Relaxed structures: Ca2CdGe

In Ca2CdGe, every Cd atom was replaced by Zn, Ag or In. Each began in the structure of Ca2CdGe, and the atoms and the lattice relaxed within its symmetry.

Ca2CdGe (Fmmm), relaxed in PBE (Quantum ESPRESSO):
{"group": "Fmmm", "cell": {"a": 7.933, "b": 10.153, "c": 10.185}, "sites": [["Ca", "8f", 0.25, 0.25, 0.25], ["Ca", "8g", 0.2148, 0, 0.5], ["Cd", "8h", 0, 0.2164, 0], ["Ge", "8i", 0, 0, 0.2258]]}

Ca2InGe (Fmmm), held on the lattice of Ca2CdGe, relaxed in PBE (Quantum ESPRESSO):
{"group": "Fmmm", "cell": {"a": 7.934, "b": 10.153, "c": 10.185}, "sites": [["Ca", "8f", 0.25, 0.25, 0.25], ["Ca", "8g", 0.2019, 0, 0.5], ["Ge", "8i", 0, 0, 0.2106], ["In", "8h", 0, 0.2115, 0]]}
